Relaxed structures: Mo3As

In Mo3As, a fraction x of the As atoms was replaced by Sb. Every composition used one cell of 8 atoms with 2 of these sites, and the atoms and the lattice relaxed.

Mo3As (Pm-3n), relaxed in r2SCAN (VASP):
{"group": "Pm-3n", "cell": {"a": 4.942}, "sites": [["As", "2a", 0, 0, 0], ["Mo", "6c", 0, 0.5, 0.25]]}

Mo3As (Pm-3n), relaxed in PBEsol (GPAW):
{"group": "Pm-3n", "cell": {"a": 4.91}, "sites": [["As", "2a", 0, 0, 0], ["Mo", "6c", 0, 0.5, 0.25]]}

Mo3As (Pm-3n), relaxed in LDA (Quantum ESPRESSO):
{"group": "Pm-3n", "cell": {"a": 4.883}, "sites": [["As", "2a", 0, 0, 0], ["Mo", "6c", 0, 0.5, 0.25]]}

Mo3As (Pm-3n), relaxed in SG4 (VASP):
{"group": "Pm-3n", "cell": {"a": 4.91}, "sites": [["As", "2a", 0, 0, 0], ["Mo", "6c", 0, 0.5, 0.25]]}

Mo3As (Pm-3n), relaxed in rSCAN (VASP):
{"group": "Pm-3n", "cell": {"a": 4.936}, "sites": [["As", "2a", 0, 0, 0], ["Mo", "6c", 0, 0.5, 0.25]]}

Mo3As (Pm-3n), relaxed in HSE06 (VASP):
{"group": "Pm-3n", "cell": {"a": 4.907}, "sites": [["As", "2a", 0, 0, 0], ["Mo", "6c", 0, 0.5, 0.25]]}

Mo6SbAs (Pm-3), relaxed in PBEsol (GPAW):
{"group": "Pm-3", "cell": {"a": 4.986}, "sites": [["As", "1b", 0.5, 0.5, 0.5], ["Mo", "6f", 0, 0.5, 0.2547], ["Sb", "1a", 0, 0, 0]]}

Mo6SbAs (Pm-3), relaxed in LDA (Quantum ESPRESSO):
{"group": "Pm-3", "cell": {"a": 4.96}, "sites": [["As", "1b", 0.5, 0.5, 0.5], ["Mo", "6f", 0, 0.5, 0.2549], ["Sb", "1a", 0, 0, 0]]}

Mo6SbAs (Pm-3), relaxed in SG4 (VASP):
{"group": "Pm-3", "cell": {"a": 4.989}, "sites": [["As", "1b", 0.5, 0.5, 0.5], ["Mo", "6f", 0, 0.5, 0.2546], ["Sb", "1a", 0, 0, 0]]}

Mo6SbAs (Pm-3), relaxed in rSCAN (VASP):
{"group": "Pm-3", "cell": {"a": 5.016}, "sites": [["As", "1b", 0.5, 0.5, 0.5], ["Mo", "6f", 0, 0.5, 0.2548], ["Sb", "1a", 0, 0, 0]]}

Mo6SbAs (Pm-3), relaxed in HSE06 (VASP):
{"group": "Pm-3", "cell": {"a": 4.985}, "sites": [["As", "1b", 0.5, 0.5, 0.5], ["Mo", "6f", 0, 0.5, 0.2542], ["Sb", "1a", 0, 0, 0]]}

Mo3Sb (Pm-3n), relaxed in PBEsol (GPAW):
{"group": "Pm-3n", "cell": {"a": 5.058}, "sites": [["Mo", "6c", 0, 0.5, 0.25], ["Sb", "2a", 0, 0, 0]]}

Mo3Sb (Pm-3n), relaxed in SG4 (VASP):
{"group": "Pm-3n", "cell": {"a": 5.062}, "sites": [["Mo", "6c", 0, 0.5, 0.25], ["Sb", "2a", 0, 0, 0]]}
